Relaxed structures: Ta2PdS6

In Ta2PdS6, one Pd atom in 5 was replaced by Fe or In. All runs used one cell of 45 atoms, in which the atoms and the lattice relaxed.

Ta2PdS6 (C2/m), relaxed in r2SCAN+rVV10:
{"group": "C2/m", "cell": {"a": 11.899, "b": 3.277, "c": 9.994, "beta": 115.72}, "sites": [["Pd", "2a", 0, 0, 0], ["S", "4i", 0.0128, 0, 0.2409], ["S", "4i", 0.1603, 0.5, 0.5407], ["S", "4i", 0.2171, 0, 0.1277], ["Ta", "4i", 0.1849, 0.5, 0.2941]]}

Fe substituting for Pd in Ta2PdS6 (C2/m), 1 in 5, spin-polarized, relaxed in r2SCAN+rVV10:
{"group": "C2/m", "cell": {"a": 11.938, "b": 16.377, "c": 9.981, "beta": 116.19}, "sites": [["Fe", "2a", 0, 0, 0], ["Pd", "4g", 0, 0.201, 0], ["Pd", "4g", 0, 0.4004, 0], ["S", "4i", 0.0077, 0, 0.2312], ["S", "4i", 0.1628, 0.5, 0.5446], ["S", "4i", 0.2109, 0, 0.1199], ["S", "8j", 0.0122, 0.2007, 0.2407], ["S", "8j", 0.0129, 0.4003, 0.2413], ["S", "8j", 0.1594, 0.0999, 0.538], ["S", "8j", 0.1611, 0.3006, 0.5416], ["S", "8j", 0.2171, 0.2005, 0.1276], ["S", "8j", 0.2172, 0.4002, 0.1291], ["Ta", "4i", 0.1852, 0.5, 0.2958], ["Ta", "8j", 0.1817, 0.0998, 0.2899], ["Ta", "8j", 0.1848, 0.3002, 0.2948]]}

Fe substituting for Pd in Ta2PdS6 (C2/m), 1 in 5, spin-polarized, relaxed in rVV10:
{"group": "C2/m", "cell": {"a": 11.959, "b": 16.543, "c": 10.103, "beta": 115.89}, "sites": [["Fe", "2a", 0, 0, 0], ["Pd", "4g", 0, 0.1979, 0], ["Pd", "4g", 0, 0.3996, 0], ["S", "4i", 0.0072, 0, 0.2285], ["S", "4i", 0.1599, 0.5, 0.5435], ["S", "4i", 0.2101, 0, 0.1182], ["S", "8j", 0.0117, 0.3999, 0.2415], ["S", "8j", 0.0118, 0.1996, 0.2414], ["S", "8j", 0.1581, 0.0997, 0.5384], ["S", "8j", 0.1587, 0.3002, 0.5408], ["S", "8j", 0.2197, 0.4, 0.1297], ["S", "8j", 0.2201, 0.2, 0.1285], ["Ta", "4i", 0.1852, 0.5, 0.2951], ["Ta", "8j", 0.184, 0.1, 0.2914], ["Ta", "8j", 0.1852, 0.3002, 0.2945]]}

In substituting for Pd in Ta2PdS6 (C2/m), 1 in 5, relaxed in r2SCAN+rVV10:
{"group": "C2/m", "cell": {"a": 11.967, "b": 16.379, "c": 10.035, "beta": 115.46}, "sites": [["In", "2a", 0, 0, 0], ["Pd", "4g", 0, 0.1935, 0], ["Pd", "4g", 0, 0.3992, 0], ["S", "4i", 0.0181, 0, 0.2589], ["S", "4i", 0.1588, 0.5, 0.5351], ["S", "4i", 0.2327, 0, 0.1438], ["S", "8j", 0.0138, 0.3995, 0.2402], ["S", "8j", 0.0139, 0.1988, 0.241], ["S", "8j", 0.1603, 0.2991, 0.5403], ["S", "8j", 0.1626, 0.1003, 0.5459], ["S", "8j", 0.2155, 0.3992, 0.1253], ["S", "8j", 0.2161, 0.1985, 0.1286], ["Ta", "4i", 0.184, 0.5, 0.2908], ["Ta", "8j", 0.1836, 0.3001, 0.2922], ["Ta", "8j", 0.1882, 0.1008, 0.3006]]}

In substituting for Pd in Ta2PdS6 (C2/m), 1 in 5, relaxed in rVV10:
{"group": "C2/m", "cell": {"a": 11.975, "b": 16.561, "c": 10.156, "beta": 115.11}, "sites": [["In", "2a", 0, 0, 0], ["Pd", "4g", 0, 0.1936, 0], ["Pd", "4g", 0, 0.3993, 0], ["S", "4i", 0.0174, 0, 0.2601], ["S", "4i", 0.1569, 0.5, 0.5351], ["S", "4i", 0.2358, 0, 0.1451], ["S", "8j", 0.0129, 0.3996, 0.2407], ["S", "8j", 0.0129, 0.1989, 0.2415], ["S", "8j", 0.1584, 0.2991, 0.5401], ["S", "8j", 0.161, 0.1003, 0.5459], ["S", "8j", 0.2184, 0.3992, 0.126], ["S", "8j", 0.2189, 0.1986, 0.1294], ["Ta", "4i", 0.1847, 0.5, 0.2905], ["Ta", "8j", 0.1842, 0.3001, 0.2919], ["Ta", "8j", 0.1889, 0.1008, 0.3007]]}
